Relaxed structures: NbTi3O8

The amount of N in NbTi3O8 was varied, by putting it in place of one O atom (site 2 of 3) in cells of 24 and 12 atoms. In each cell the atoms and the lattice relaxed.

N substituting for O (site 2 of 3) in NbTi3O8 (Cmmm), 6.25% N, relaxed in PBEsol (Quantum ESPRESSO):
24
Lattice="0 -6.5517 0 -6.5975 0 0.0042 3.3025 3.2759 -5.9562" pbc="T T T"
O -0.019 -1.993 -5.951
O -0.019 1.993 -5.951
O -3.272 -1.273 -5.948
Ti 0.018 0 -5.927
O -3.272 1.273 -5.948
Ti 0.012 -3.276 -4.495
O 2.003 -3.276 -4.477
Ti -3.353 0 -4.502
O -1.296 0 -4.494
O 1.315 0 -4.524
O -1.974 -3.276 -4.434
O 0.024 -4.539 -2.987
Nb -3.293 -3.276 -2.986
O 0.024 -2.013 -2.987
O -3.317 -1.275 -2.983
O -3.317 1.275 -2.983
Nb -0.09 0 -2.91
O -4.595 -3.276 -1.476
O -1.988 -3.276 -1.48
Ti 0.024 -3.276 -1.464
O -5.304 0 -1.482
Ti -3.253 0 -1.456
N -1.306 0 -1.448
Ti 0.014 0 -0.042

N substituting for O (site 2 of 3) in NbTi3O8 (Cmmm), 12.5% N, relaxed in PBEsol (Quantum ESPRESSO):
12
Lattice="-3.3046 -3.2755 0.0085 3.3046 -3.2755 -0.0085 -0.0151 0 5.9699" pbc="T T T"
Ti 3.272 -3.276 0
O -1.966 -3.276 1.453
Ti -0.098 -3.276 1.482
O 2.035 -3.276 1.455
O 0.004 -4.538 2.957
O 0.004 -2.013 2.957
Nb 3.23 -3.276 3.06
O -2.003 -3.276 4.478
Ti 0.041 -3.276 4.527
N 1.998 -3.276 4.489
O -0.003 -4.547 5.965
O -0.003 -2.004 5.965
